Relaxed structures: AuCuZn2Si2

In AuCuZn2Si2, every Zn atom was replaced by Mg, Cd or Hg. Each began in the structure of AuCuZn2Si2, and the atoms and the lattice relaxed within its symmetry.

AuCuMg2Si2 (F222), held on the lattice of AuCuZn2Si2, relaxed in PBEsol (Quantum ESPRESSO):
{"group": "F222", "cell": {"a": 5.102, "b": 7.872, "c": 8.972}, "sites": [["Au", "4a", 0, 0, 0], ["Cu", "4b", 0, 0, 0.5], ["Mg", "8i", 0.25, 0.0795, 0.75], ["Si", "8h", 0.25, 0.25, 0.1139]]}
